Tetragonal Au2O2Se from first principles

This crystal was modelled from Sc2O2Se (I4/mmm; itself made from Bi2O2Se by substitution) by replacing Sc by Y, then replacing Y by Bi, then replacing Bi by Au.

PBEsol: plane-wave DFT (VASP), gave the structure
MACE-MPA-0: machine-learned potential, relaxed for itself
r2SCAN: meta-GGA DFT (VASP), relaxed for itself
PBE+D3: plane-wave DFT (GPAW), relaxed for itself

Computing times, on virtual CPUs of a shared server
Method | k-points | One run
PBEsol (VASP) | 9×9×9 | not given
PBE+D3 (GPAW) | 9×9×9 | 3.4 min on 2 CPUs
r2SCAN (VASP) | 9×9×9 | not given
MACE-MPA-0 | n/a | under 1 s on 1 CPU
One run is the wall time to compute the 5-atom cell from scratch, at fixed geometry with those k-points, plus any analysis of its bands, orbitals and charges, which differs between methods.

A machine-learned potential finds that this structure, once disturbed, distorts and gains at least 490 meV per atom. The density of states is a broadened average over interpolated bands, and can be 20% or more from the value at the Fermi level itself. The orbitals' densities at the program's own Fermi level add up to more than the PBEsol density of states. Two such values in three are over 10% too low, and some by half.

Formation energy (eV/atom): PBEsol gives 0.478, MACE-MPA-0 gives 0.339, PBE+D3 gives 0.558
Volume per atom (Å³): PBEsol gives 14.16, MACE-MPA-0 gives 13.89, r2SCAN gives 14.69, PBE+D3 gives 14.82
Density of states at E_F (states/eV per atom): PBEsol gives 0.81, r2SCAN gives 0.80, PBE+D3 gives 0.89
Highest phonon at Γ (cm⁻¹): MACE-MPA-0 gives 456

It has no band gap in PBEsol, and the states at the Fermi level are mainly O p and Au d.

At 0 K, PBEsol finds a vibration that is very soft or unstable. In PBEsol it is unstable against its elements.

The crystal is tetragonal, I4/mmm (No. 139), with a = 3.676 Å, c = 10.475 Å. Its sites are O 4d (0, 1/2, 1/4); Au 4e (0, 0, 0.3668); Se 2a (0, 0, 0).